Relaxed structures: PdIn2

In PdIn2, every In atom was replaced by Ga, Zr or Pb. Each began in the structure of PdIn2, and the atoms and the lattice relaxed within its symmetry.

PdIn2 (I4/mcm), relaxed in BLYP (Quantum ESPRESSO):
{"group": "I4/mcm", "cell": {"a": 6.775, "c": 5.993}, "sites": [["In", "8h", 0.167, 0.333, 0.5], ["Pd", "4a", 0, 0, 0.25]]}

PdIn2 (I4/mcm), relaxed in BEEF-vdW (VASP):
{"group": "I4/mcm", "cell": {"a": 6.728, "c": 5.794}, "sites": [["In", "8h", 0.1651, 0.3349, 0.5], ["Pd", "4a", 0, 0, 0.25]]}

PdGa2 (I4/mcm), relaxed in r2SCAN (our DFT code):
{"group": "I4/mcm", "cell": {"a": 5.958, "c": 5.528}, "sites": [["Ga", "8h", 0.1563, 0.3437, 0.5], ["Pd", "4a", 0, 0, 0.25]]}

PdGa2 (I4/mcm), relaxed in r2SCAN+SOC (our DFT code):
{"group": "I4/mcm", "cell": {"a": 5.957, "c": 5.528}, "sites": [["Ga", "8h", 0.1563, 0.3437, 0.5], ["Pd", "4a", 0, 0, 0.25]]}

PdGa2 (I4/mcm), relaxed in HSE06 (our DFT code):
{"group": "I4/mcm", "cell": {"a": 6.019, "c": 5.475}, "sites": [["Ga", "8h", 0.1579, 0.3421, 0.5], ["Pd", "4a", 0, 0, 0.25]]}

PdGa2 (I4/mcm), relaxed in HSE12s (our DFT code):
{"group": "I4/mcm", "cell": {"a": 6.013, "c": 5.475}, "sites": [["Ga", "8h", 0.1585, 0.3415, 0.5], ["Pd", "4a", 0, 0, 0.25]]}

PdZr2 (I4/mcm), unstable to distortion according to a learned potential, relaxed in PBEsol (our DFT code):
{"group": "I4/mcm", "cell": {"a": 6.624, "c": 5.342}, "sites": [["Pd", "4a", 0, 0, 0.25], ["Zr", "8h", 0.1577, 0.3423, 0]]}

PdZr2 (I4/mcm), unstable to distortion according to a learned potential, relaxed in BLYP (Quantum ESPRESSO):
{"group": "I4/mcm", "cell": {"a": 6.781, "c": 5.515}, "sites": [["Pd", "4a", 0, 0, 0.25], ["Zr", "8h", 0.1567, 0.3433, 0]]}

PdZr2 (I4/mcm), unstable to distortion according to a learned potential, relaxed in BEEF-vdW (VASP):
{"group": "I4/mcm", "cell": {"a": 6.73, "c": 5.436}, "sites": [["Pd", "4a", 0, 0, 0.25], ["Zr", "8h", 0.157, 0.343, 0]]}

PdZr2 (I4/mcm), unstable to distortion according to a learned potential, relaxed in r2SCAN+SOC (our DFT code):
{"group": "I4/mcm", "cell": {"a": 6.681, "c": 5.416}, "sites": [["Pd", "4a", 0, 0, 0.25], ["Zr", "8h", 0.1582, 0.3418, 0]]}

PdZr2 (I4/mcm), unstable to distortion according to a learned potential, relaxed in HSE06 (our DFT code):
{"group": "I4/mcm", "cell": {"a": 6.663, "c": 5.426}, "sites": [["Pd", "4a", 0, 0, 0.25], ["Zr", "8h", 0.1586, 0.3414, 0]]}

PdZr2 (I4/mcm), unstable to distortion according to a learned potential, relaxed in HSE12s (our DFT code):
{"group": "I4/mcm", "cell": {"a": 6.67, "c": 5.422}, "sites": [["Pd", "4a", 0, 0, 0.25], ["Zr", "8h", 0.1585, 0.3415, 0]]}

PdPb2 (I4/mcm), relaxed in r2SCAN+SOC (our DFT code):
{"group": "I4/mcm", "cell": {"a": 6.933, "c": 5.891}, "sites": [["Pb", "8h", 0.1634, 0.3366, 0.5], ["Pd", "4a", 0, 0, 0.25]]}

PdPb2 (I4/mcm), relaxed in HSE12s (our DFT code):
{"group": "I4/mcm", "cell": {"a": 6.918, "c": 5.874}, "sites": [["Pb", "8h", 0.1635, 0.3365, 0.5], ["Pd", "4a", 0, 0, 0.25]]}

PdPb2 (I4/mcm), held on the lattice of PdIn2, relaxed in r2SCAN (our DFT code):
{"group": "I4/mcm", "cell": {"a": 6.568, "c": 5.702}, "sites": [["Pb", "8h", 0.1616, 0.3384, 0.5], ["Pd", "4a", 0, 0, 0.25]]}

PdPb2 (I4/mcm), held on the lattice of PdIn2, relaxed in PBEsol (our DFT code):
{"group": "I4/mcm", "cell": {"a": 6.539, "c": 5.618}, "sites": [["Pb", "8h", 0.161, 0.339, 0.5], ["Pd", "4a", 0, 0, 0.25]]}

PdPb2 (I4/mcm), held on the lattice of PdIn2, relaxed in r2SCAN+SOC (our DFT code):
{"group": "I4/mcm", "cell": {"a": 6.566, "c": 5.698}, "sites": [["Pb", "8h", 0.1614, 0.3386, 0.5], ["Pd", "4a", 0, 0, 0.25]]}

PdPb2 (I4/mcm), held on the lattice of PdIn2, relaxed in HSE06 (our DFT code):
{"group": "I4/mcm", "cell": {"a": 6.546, "c": 5.78}, "sites": [["Pb", "8h", 0.1623, 0.3377, 0.5], ["Pd", "4a", 0, 0, 0.25]]}

PdPb2 (I4/mcm), held on the lattice of PdIn2, relaxed in HSE12s (our DFT code):
{"group": "I4/mcm", "cell": {"a": 6.527, "c": 5.802}, "sites": [["Pb", "8h", 0.163, 0.337, 0.5], ["Pd", "4a", 0, 0, 0.25]]}
